Relaxed structures: ZrTiVN3

Biaxial strain was applied to ZrTiVN3 in the (11-20) plane. Positive strain is tensile. The atoms and the rest of the lattice relaxed, so that the only stress is the imposed one.

ZrTiVN3 (P3m1), -1% biaxial strain in the (11-20) plane, relaxed in PBEsol:
{"group": "Cm", "cell": {"a": 5.208, "b": 3.061, "c": 7.303, "beta": 90.0}, "sites": [["N", "2a", 0.0007, 0, 0.5171], ["N", "2a", 0.1667, 0.5, 0.8375], ["N", "2a", 0.3327, 0, 0.1435], ["Ti", "2a", 0.3333, 0, 0.681], ["V", "2a", 0.4996, 0.5, 0.9923], ["Zr", "2a", 0.1669, 0.5, 0.3287]]}

ZrTiVN3 (P3m1), -2% biaxial strain in the (11-20) plane, relaxed in PBEsol:
{"group": "Cm", "cell": {"a": 5.156, "b": 3.087, "c": 7.229, "beta": 90.0}, "sites": [["N", "2a", 0.0014, 0, 0.5171], ["N", "2a", 0.1667, 0.5, 0.8376], ["N", "2a", 0.3321, 0, 0.1434], ["Ti", "2a", 0.3331, 0, 0.6814], ["V", "2a", 0.4995, 0.5, 0.9921], ["Zr", "2a", 0.1671, 0.5, 0.3285]]}

ZrTiVN3 (P3m1), -3% biaxial strain in the (11-20) plane, relaxed in PBEsol:
{"group": "Cm", "cell": {"a": 5.103, "b": 3.114, "c": 7.156, "beta": 90.0}, "sites": [["N", "2a", 0.0021, 0, 0.517], ["N", "2a", 0.1668, 0.5, 0.8377], ["N", "2a", 0.3316, 0, 0.1433], ["Ti", "2a", 0.3328, 0, 0.6818], ["V", "2a", 0.4994, 0.5, 0.9919], ["Zr", "2a", 0.1674, 0.5, 0.3283]]}

ZrTiVN3 (P3m1), -3% biaxial strain in the (11-20) plane, other dimensions held, relaxed in PBEsol:
{"group": "Cm", "cell": {"a": 5.103, "b": 3.037, "c": 7.156, "beta": 90.0}, "sites": [["N", "2a", 0.0011, 0, 0.5181], ["N", "2a", 0.1667, 0.5, 0.8378], ["N", "2a", 0.3324, 0, 0.1424], ["Ti", "2a", 0.3332, 0, 0.681], ["V", "2a", 0.4996, 0.5, 0.992], ["Zr", "2a", 0.167, 0.5, 0.3287]]}
